Relaxed structures: Co2FeSi

In Co2FeSi, one Fe atom in 8 was replaced by Cr, Cu or Zn. All runs used one cell of 32 atoms, in which the atoms and the lattice relaxed.

Co2FeSi (Fm-3m), spin-polarized, relaxed in vdW-DF2 (VASP):
{"group": "Fm-3m", "cell": {"a": 5.729}, "sites": [["Co", "8c", 0.25, 0.25, 0.25], ["Fe", "4a", 0, 0, 0], ["Si", "4b", 0, 0, 0.5]]}

Cr substituting for Fe in Co2FeSi (Fm-3m), 1 in 8, spin-polarized, relaxed in PBEsol (our DFT code):
{"group": "Fm-3m", "cell": {"a": 11.114}, "sites": [["Co", "32f", 0.1244, 0.1244, 0.3756], ["Co", "32f", 0.1267, 0.1267, 0.1267], ["Cr", "4a", 0, 0, 0], ["Fe", "4b", 0, 0, 0.5], ["Fe", "24d", 0, 0.25, 0.25], ["Si", "8c", 0.25, 0.25, 0.25], ["Si", "24e", 0, 0, 0.2473]]}

Cr substituting for Fe in Co2FeSi (Fm-3m), 1 in 8, spin-polarized, relaxed in vdW-DF2 (VASP):
{"group": "Fm-3m", "cell": {"a": 11.47}, "sites": [["Co", "32f", 0.1243, 0.1243, 0.3757], ["Co", "32f", 0.1269, 0.1269, 0.1269], ["Cr", "4a", 0, 0, 0], ["Fe", "4b", 0, 0, 0.5], ["Fe", "24d", 0, 0.25, 0.25], ["Si", "8c", 0.25, 0.25, 0.25], ["Si", "24e", 0, 0, 0.2466]]}

Cr substituting for Fe in Co2FeSi (Fm-3m), 1 in 8, spin-polarized, relaxed in r2SCAN (our DFT code):
{"group": "Fm-3m", "cell": {"a": 11.196}, "sites": [["Co", "32f", 0.1245, 0.1245, 0.3755], ["Co", "32f", 0.1272, 0.1272, 0.1272], ["Cr", "4a", 0, 0, 0], ["Fe", "4b", 0, 0, 0.5], ["Fe", "24d", 0, 0.25, 0.25], ["Si", "8c", 0.25, 0.25, 0.25], ["Si", "24e", 0, 0, 0.2467]]}

Cr substituting for Fe in Co2FeSi (Fm-3m), 1 in 8, spin-polarized, relaxed in HSE06 (our DFT code):
{"group": "Fm-3m", "cell": {"a": 11.219}, "sites": [["Co", "32f", 0.1246, 0.1246, 0.3754], ["Co", "32f", 0.1271, 0.1271, 0.1271], ["Cr", "4a", 0, 0, 0], ["Fe", "4b", 0, 0, 0.5], ["Fe", "24d", 0, 0.25, 0.25], ["Si", "8c", 0.25, 0.25, 0.25], ["Si", "24e", 0, 0, 0.246]]}

Cu substituting for Fe in Co2FeSi (Fm-3m), 1 in 8, spin-polarized, relaxed in PBEsol (our DFT code):
{"group": "Fm-3m", "cell": {"a": 11.096}, "sites": [["Co", "32f", 0.1245, 0.1245, 0.3755], ["Co", "32f", 0.1273, 0.1273, 0.1273], ["Cu", "4a", 0, 0, 0], ["Fe", "4b", 0, 0, 0.5], ["Fe", "24d", 0, 0.25, 0.25], ["Si", "8c", 0.25, 0.25, 0.25], ["Si", "24e", 0, 0, 0.2472]]}

Cu substituting for Fe in Co2FeSi (Fm-3m), 1 in 8, spin-polarized, relaxed in vdW-DF2 (VASP):
{"group": "Fm-3m", "cell": {"a": 11.461}, "sites": [["Co", "32f", 0.1243, 0.1243, 0.3757], ["Co", "32f", 0.1278, 0.1278, 0.1278], ["Cu", "4a", 0, 0, 0], ["Fe", "4b", 0, 0, 0.5], ["Fe", "24d", 0, 0.25, 0.25], ["Si", "8c", 0.25, 0.25, 0.25], ["Si", "24e", 0, 0, 0.2469]]}

Cu substituting for Fe in Co2FeSi (Fm-3m), 1 in 8, spin-polarized, relaxed in r2SCAN (our DFT code):
{"group": "Fm-3m", "cell": {"a": 11.161}, "sites": [["Co", "32f", 0.1245, 0.1245, 0.3755], ["Co", "32f", 0.1277, 0.1277, 0.1277], ["Cu", "4a", 0, 0, 0], ["Fe", "4b", 0, 0, 0.5], ["Fe", "24d", 0, 0.25, 0.25], ["Si", "8c", 0.25, 0.25, 0.25], ["Si", "24e", 0, 0, 0.2459]]}

Cu substituting for Fe in Co2FeSi (Fm-3m), 1 in 8, spin-polarized, relaxed in HSE06 (our DFT code):
{"group": "Fm-3m", "cell": {"a": 11.191}, "sites": [["Co", "32f", 0.1245, 0.1245, 0.3755], ["Co", "32f", 0.1277, 0.1277, 0.1277], ["Cu", "4a", 0, 0, 0], ["Fe", "4b", 0, 0, 0.5], ["Fe", "24d", 0, 0.25, 0.25], ["Si", "8c", 0.25, 0.25, 0.25], ["Si", "24e", 0, 0, 0.2454]]}

Zn substituting for Fe in Co2FeSi (Fm-3m), 1 in 8, spin-polarized, relaxed in PBEsol (our DFT code):
{"group": "Fm-3m", "cell": {"a": 11.108}, "sites": [["Co", "32f", 0.1248, 0.1248, 0.3752], ["Co", "32f", 0.1266, 0.1266, 0.1266], ["Fe", "4b", 0, 0, 0.5], ["Fe", "24d", 0, 0.25, 0.25], ["Si", "8c", 0.25, 0.25, 0.25], ["Si", "24e", 0, 0, 0.2499], ["Zn", "4a", 0, 0, 0]]}

Zn substituting for Fe in Co2FeSi (Fm-3m), 1 in 8, spin-polarized, relaxed in vdW-DF2 (VASP):
{"group": "Fm-3m", "cell": {"a": 11.475}, "sites": [["Co", "32f", 0.1246, 0.1246, 0.3754], ["Co", "32f", 0.1271, 0.1271, 0.1271], ["Fe", "4b", 0, 0, 0.5], ["Fe", "24d", 0, 0.25, 0.25], ["Si", "8c", 0.25, 0.25, 0.25], ["Si", "24e", 0, 0, 0.2498], ["Zn", "4a", 0, 0, 0]]}

Zn substituting for Fe in Co2FeSi (Fm-3m), 1 in 8, spin-polarized, relaxed in r2SCAN (our DFT code):
{"group": "Fm-3m", "cell": {"a": 11.184}, "sites": [["Co", "32f", 0.1246, 0.1246, 0.3754], ["Co", "32f", 0.1271, 0.1271, 0.1271], ["Fe", "4b", 0, 0, 0.5], ["Fe", "24d", 0, 0.25, 0.25], ["Si", "8c", 0.25, 0.25, 0.25], ["Si", "24e", 0, 0, 0.2484], ["Zn", "4a", 0, 0, 0]]}

Zn substituting for Fe in Co2FeSi (Fm-3m), 1 in 8, spin-polarized, relaxed in HSE06 (our DFT code):
{"group": "Fm-3m", "cell": {"a": 11.211}, "sites": [["Co", "32f", 0.1247, 0.1247, 0.3753], ["Co", "32f", 0.1272, 0.1272, 0.1272], ["Fe", "4b", 0, 0, 0.5], ["Fe", "24d", 0, 0.25, 0.25], ["Si", "8c", 0.25, 0.25, 0.25], ["Si", "24e", 0, 0, 0.2478], ["Zn", "4a", 0, 0, 0]]}
